Relaxed structures: CrNi6Sb

One point defect at a time was put into CrNi6Sb: Cr vacancy; Ni vacancy (next to 4 Cr and 8 Ni); H interstitial. The perfect cell has 32 atoms. Its lattice was held, and the atoms relaxed.

A neutral Cr vacancy in CrNi6Sb (P4/mmm), 32-atom cell, spin-polarized, relaxed in r2SCAN:
{"group": "I4/mmm", "cell": {"a": 7.245, "c": 14.358}, "sites": [["Cr", "2b", 0, 0, 0.5], ["Cr", "4c", 0, 0.5, 0], ["Ni", "8f", 0.25, 0.25, 0.25], ["Ni", "8h", 0.2496, 0.2496, 0.5], ["Ni", "16n", 0, 0.2456, 0.1146], ["Ni", "16n", 0, 0.2513, 0.3801], ["Sb", "4d", 0, 0.5, 0.25], ["Sb", "4e", 0, 0, 0.2487]]}

A neutral Cr vacancy in CrNi6Sb (P4/mmm), 32-atom cell, spin-polarized, relaxed in PBEsol:
{"group": "I4/mmm", "cell": {"a": 7.197, "c": 14.289}, "sites": [["Cr", "2b", 0, 0, 0.5], ["Cr", "4c", 0, 0.5, 0], ["Ni", "8f", 0.25, 0.25, 0.25], ["Ni", "8h", 0.2449, 0.2449, 0.5], ["Ni", "16n", 0, 0.2489, 0.1129], ["Ni", "16n", 0, 0.2497, 0.3813], ["Sb", "4d", 0, 0.5, 0.25], ["Sb", "4e", 0, 0, 0.246]]}

A neutral Ni vacancy (next to 4 Cr and 8 Ni) in CrNi6Sb (P4/mmm), 32-atom cell, spin-polarized, relaxed in r2SCAN:
{"group": "I4/mmm", "cell": {"a": 7.245, "c": 14.358}, "sites": [["Cr", "8h", 0.2482, 0.2482, 0.5], ["Ni", "2a", 0, 0, 0], ["Ni", "4c", 0, 0.5, 0], ["Ni", "4d", 0, 0.5, 0.25], ["Ni", "4e", 0, 0, 0.2514], ["Ni", "16n", 0, 0.247, 0.3825], ["Ni", "16n", 0, 0.2505, 0.1193], ["Sb", "8f", 0.25, 0.25, 0.25]]}

A neutral Ni vacancy (next to 4 Cr and 8 Ni) in CrNi6Sb (P4/mmm), 32-atom cell, spin-polarized, relaxed in PBEsol:
{"group": "I4/mmm", "cell": {"a": 7.197, "c": 14.289}, "sites": [["Cr", "8h", 0.25, 0.25, 0], ["Ni", "2a", 0, 0, 0], ["Ni", "4c", 0, 0.5, 0], ["Ni", "4d", 0, 0.5, 0.25], ["Ni", "4e", 0, 0, 0.2523], ["Ni", "16n", 0, 0.2456, 0.3861], ["Ni", "16n", 0, 0.2509, 0.1179], ["Sb", "8f", 0.25, 0.25, 0.25]]}

A neutral H interstitial in CrNi6Sb (P4/mmm), 32-atom cell, spin-polarized, relaxed in r2SCAN:
{"group": "I4mm", "cell": {"a": 7.245, "c": 14.358}, "sites": [["Cr", "8c", 0.248, 0.248, 0.7531], ["H", "2a", 0, 0, 0.3755], ["Ni", "2a", 0, 0, 0.0044], ["Ni", "2a", 0, 0, 0.2526], ["Ni", "2a", 0, 0, 0.5052], ["Ni", "2a", 0, 0, 0.7533], ["Ni", "4b", 0, 0.5, 0.0041], ["Ni", "4b", 0, 0.5, 0.2537], ["Ni", "8d", 0, 0.2492, 0.8729], ["Ni", "8d", 0, 0.2503, 0.6341], ["Ni", "8d", 0, 0.2503, 0.1353], ["Ni", "8d", 0, 0.2536, 0.3734], ["Sb", "8c", 0.2488, 0.2488, 0.0045]]}

A neutral H interstitial in CrNi6Sb (P4/mmm), 32-atom cell, spin-polarized, relaxed in PBEsol:
{"group": "I4mm", "cell": {"a": 7.197, "c": 14.289}, "sites": [["Cr", "8c", 0.2479, 0.2479, 0.753], ["H", "2a", 0, 0, 0.3767], ["Ni", "2a", 0, 0, 0.0042], ["Ni", "2a", 0, 0, 0.2527], ["Ni", "2a", 0, 0, 0.5056], ["Ni", "2a", 0, 0, 0.7533], ["Ni", "4b", 0, 0.5, 0.004], ["Ni", "4b", 0, 0.5, 0.2536], ["Ni", "8d", 0, 0.2493, 0.8712], ["Ni", "8d", 0, 0.2502, 0.1369], ["Ni", "8d", 0, 0.2504, 0.6358], ["Ni", "8d", 0, 0.2538, 0.3718], ["Sb", "8c", 0.2488, 0.2488, 0.0044]]}
